Y2Se3 (C2/c)

This crystal was built from Sc2Se3 (C2/c) by replacing Sc by Y.

Method
We optimised the atoms and lattice with plane-wave r2SCAN in our DFT code, keeping the symmetry. We then ran G0W0@r2SCAN (VASP) on the result.

Computing times, on virtual CPUs of a shared AMD EPYC server
Method | k-points | One run
r2SCAN (our DFT code) | 6×6×5 | 2.7 min on 1 CPU
r2SCAN+SOC (our DFT code) | 6×6×5 | 80 s on 4 CPUs
PBEsol0 (VASP) | 3×3×3 | not given
HSE06 (our DFT code) | 3×3×3 | 50 s on 2 CPUs
G0W0@r2SCAN (VASP) | 3×3×2 | not given
evGW0@r2SCAN (VASP) | 2×2×2 | not given
One run is the wall time to compute the 10-atom cell from scratch, at fixed geometry with those k-points, plus any analysis of its bands, orbitals and charges, which differs between methods.

The G0W0@r2SCAN k-mesh misses a band edge, which was reached by a step of 0.31 eV along the r2SCAN bands. For the thermal conductivity, force constants were fitted to randomly displaced supercells, with k-meshes of their own, for the phonons' Boltzmann equation with three-phonon, four-phonon and isotope scattering. The crystal is perfect, ordered and at its 0 K volume, and conduction and scattering by electrons are left out. With r2SCAN or PBEsol, half of about 90 measured crystals came within a fifth and nine in ten within a factor of 2, not counting the softest and most anharmonic, for which no value is given. Heat that tunnels between modes is added, by Wigner's formula. A learned potential lacks long-range dipole forces, and is typically 10 to 25% from DFT.

Properties
Property | r2SCAN | G0W0@r2SCAN
Band gap (eV) | 1.73 | 2.48
Formation energy (eV/atom) | −2.189 | n/a
Volume per atom (Å³) | 28.94 | n/a
Mean lattice thermal conductivity at 300 K (W/(m K)) | 3.37 | n/a

In r2SCAN the valence edge is mainly Se p; the conduction edge is mainly Y d. The self-consistent evGW0@r2SCAN in the program VASP gives a band gap of 2.48 eV.

Stability
At 0 K, r2SCAN finds no imaginary vibration at the zone centre.

Structure
The crystal is monoclinic (C2/c). Its primitive cell in POSCAR format:
Y2Se3
1.0
3.5962 -6.063 0.0034
3.5962 6.063 0.0034
-2.3845 0 6.635
Y Se
4 6
Direct
0.758 0.242 0.75
0.242 0.758 0.25
0.413 0.587 0.75
0.587 0.413 0.25
0 0.5 0.5
0.5 0 0
0.8195 0.6441 0.9979
0.1805 0.3559 0.0021
0.3559 0.1805 0.5021
0.6441 0.8195 0.4979